Monoclinic Sc5Y2N7 from first principles

This crystal was modelled from Sc5In2N7 (C2/m; itself made from ScN by substitution) by replacing In by Y.

Structure relaxed by PBEsol in the program VASP. Also run on that structure: r2SCAN+rVV10 (VASP). Relaxed separately: the machine-learned potential PET-OMAD-S.

Computing times, on virtual CPUs of a shared server
Method | k-points | One run
PBEsol (VASP) | 9×9×4 | 3.3 min on 12 CPUs
r2SCAN+rVV10 (VASP) | 9×9×4 | 8.7 min on 8 CPUs
PET-OMAD-S | n/a | under 1 s on 1 CPU
One run is the wall time to compute the 14-atom cell from scratch, at fixed geometry with those k-points, plus any analysis of its bands, orbitals and charges, which differs between methods.

The crystal is monoclinic (C2/m). Its primitive cell in extended XYZ format, in Å:
14
Lattice="0 0 -3.2402 5.9157 3.8956 1.6201 1.5571 -7.8085 0" pbc="T T T"
N 1.896 -4.966 -1.62
N 0 0 0
N 5.577 1.053 0
N 5.116 -1.689 -1.62
N 4.686 -4.347 0
N 2.787 0.434 -1.62
N 2.357 -2.224 0
Sc 3.525 -3.299 -1.62
Sc 1.219 -1.149 -1.62
Sc 0.779 -3.904 0
Sc 6.254 -2.764 0
Sc 3.948 -0.614 0
Y 3.107 -6.137 0
Y 4.366 2.224 -1.62

Y has 6 N at 2.28 to 2.39 Å; Sc has 6 N at 2.23 to 2.33 Å.

Property | Method and value
Band gap (eV) | PBEsol gives 0.00, r2SCAN+rVV10 gives 0.35
Formation energy (eV/atom) | PBEsol gives −1.986, PET-OMAD-S gives −1.993
Volume per atom (Å³) | PBEsol gives 12.09, PET-OMAD-S gives 12.05
Bulk modulus (GPa) | PET-OMAD-S gives 188
Harmonic-mean hole mass (m_e) | r2SCAN+rVV10 gives 0.36

It has no band gap in PBEsol.

At 0 K, PET-OMAD-S finds no imaginary vibration in a supercell of 56 atoms.